Crystal record: Hf2AsP (R-3m)

The starting structure is a calculated one from the Alexandria database (agm001960281).

PBEsol: plane-wave DFT (our DFT code), gave the structure
HSE06: hybrid DFT (our DFT code), at the PBEsol geometry
MACE-MPA-0: machine-learned potential, relaxed for itself

Computing times, on virtual CPUs of a shared AMD EPYC server
Method | k-points | One run
PBEsol (our DFT code) | 13×13×13 | 44 s on 1 CPU
r2SCAN-L (VASP) | 13×13×13 | not given
r2SCAN (GPAW) | 13×13×13 | not given
OFR2 (VASP) | 13×13×13 | not given
HSE06 (our DFT code) | 12×12×12 | 30 s on 16 CPUs
MACE-MPA-0 | n/a | under 1 s on 1 CPU
One run is the wall time to compute the 4-atom cell from scratch, at fixed geometry with those k-points, plus any analysis of its bands, orbitals and charges, which differs between methods.

The formation energy's elemental references include orthorhombic P. The Fermi velocity is from interpolated bands, which at times puts it 10 to 20% too low. HSE06 tends to make a metal's bands too wide and its moments too large, so a GGA is often nearer to measurement. The density of states is a broadened average over interpolated bands, and can be 20% or more from the value at the Fermi level itself.

The crystal is trigonal (R-3m). Its primitive cell in POSCAR format:
Hf2AsP
1.0
-1.8531 3.2096 0
1.8531 3.2096 0
-1.8531 -1.0699 -6.1508
P As Hf
1 1 2
Direct
0.5 0 0.5
0 0 0
0.2418 0.5165 0.2747
0.7582 0.4835 0.7253

Property | PBEsol | HSE06 | MACE-MPA-0
Formation energy (eV/atom) | −1.167 | n/a | −1.107
Volume per atom (Å³) | 18.29 | n/a | 18.67
Bulk modulus (GPa) | 142 | n/a | 124
Density of states at E_F (states/eV per atom) | 0.39 | 0.33 | n/a
Shear modulus (GPa) | 76 | n/a | 67
Debye temperature from elasticity (K) | 339 | n/a | 319
Highest phonon at Γ (cm⁻¹) | 372 | n/a | 329
Mean Fermi velocity (10⁵ m/s) | 5.8 | 6.8 | n/a

It has no band gap in PBEsol, and the states at the Fermi level are mainly Hf d. It has none in HSE06 either.

At 0 K, PBEsol finds no imaginary vibration at the zone centre.